Magnetic moments of Eu3Au8Sn4 (P63mc)

The starting structure is that of Sr3Cu8Sn4 (P63mc), with Sr replaced by Eu, and Cu replaced by Au.

VASP relaxed the atoms and the lattice in PBE+U, with PBE PAW potentials (Sn_d, Eu, Au), a 520 eV cutoff, Gaussian smearing of 0.1 eV, U = 6 eV on Eu f and 3×3×3 k-points along the computed cell's own vectors. The spins are collinear and spin–orbit coupling is left out, so no moment has an orbital part. An atom's moment is the part within a sphere round it, so the atoms' moments needn't add up to the cell's. In a test, a search of spin orders like the one below ended with antiparallel spins for three in four known antiferromagnets, and with parallel ones for seven in eight ferromagnets.

Computing times, on virtual CPUs of a shared server
Method | k-points | Work | Runs | Total CPU time
PBE+U (VASP) | 3×3×3 | 1 cell of 30 atoms, relaxed | 7 | 61 h
A total includes any relaxation, mostly from another method's geometry, and further runs for band edges, spin states, other properties or references, whose cells and meshes can differ.

The PBE+U formation energy is against the pure elements, each relaxed by the same method, and has no fitted corrections. In a test on known compounds, such values lay typically 0.05 eV per atom from measured enthalpies, and over 0.18 in one case of ten. It doesn't show whether the crystal is stable against other compounds.

The crystal is hexagonal, P63mc (No. 186), with a = 9.931 Å, c = 8.337 Å. These and the sites are of the conventional cell, and the computed one has 30 atoms.

Element | Site | Position | Spin moment in PBE+U (μB)
Sn | 6c | 0.3362, 0.1681, 0.3063 | 0.00
Sn | 2b | 1/3, 2/3, 0.1888 | 0.00
Eu | 6c | 0.5271, 0.0542, 0.0004 | 6.74
Au | 6c | 0.1760, 0.3520, 0.1644 | 0.00
Au | 6c | 0.1194, 0.2388, 0.4835 | 0.00
Au | 2b | 2/3, 1/3, 0.3035 | −0.01
Au | 2a | 0, 0, 0.2264 | 0.01

Property | Method and value
Net spin moment of the 30-atom cell | PBE+U gives 42.84 μB
Formation energy | PBE+U gives −0.479 eV/atom
Volume | PBE+U gives 23.73 Å³ per atom

In PBE+U the state given has parallel spins, and no gap or one of under 0.1 eV. Its spins started with sizes of 7 μB on Eu. The crystal was first relaxed from a start with parallel spins, and two other patterns of signs were then tried at that geometry. The first state is the one given. The nearest other had antiparallel spins that don't cancel, with a net moment of 28.61 μB for this cell, and lay 2 meV per atom of Eu above it. So small a difference leaves the true order open. The relaxation kept the symmetry of the atoms and their starting spins. Any distortions of under 0.02 Å were then averaged out.